Relaxed structures: InAlSe2

In InAlSe2, every Se atom was replaced by S or Te. Each began in the structure of InAlSe2, and the atoms and the lattice relaxed within its symmetry.

InAlS2 (C2/c), held on the lattice of InAlSe2, relaxed in PBEsol:
{"group": "C2/c", "cell": {"a": 10.1, "b": 8.113, "c": 6.168, "beta": 127.25}, "sites": [["Al", "4e", 0, 0.4874, 0.75], ["In", "4e", 0, 0.0724, 0.25], ["S", "8f", 0.1494, 0.3527, 0.1608]]}
